Relaxed structures: Sn

Hydrostatic pressure was applied to Sn. The atoms and the lattice relaxed at each pressure.

Sn (P63/mmc), at 1.5 GPa, relaxed in PBE (VASP):
{"group": "P6_3/mmc", "cell": {"a": 3.376, "c": 5.424}, "sites": [["Sn", "2c", "1/3", "2/3", 0.25]]}

Sn (P63/mmc), at 3 GPa, relaxed in PBE (VASP):
{"group": "P6_3/mmc", "cell": {"a": 3.352, "c": 5.376}, "sites": [["Sn", "2c", "1/3", "2/3", 0.25]]}

Sn (P63/mmc), at 4.5 GPa, relaxed in PBE (VASP):
{"group": "P6_3/mmc", "cell": {"a": 3.328, "c": 5.337}, "sites": [["Sn", "2c", "1/3", "2/3", 0.25]]}
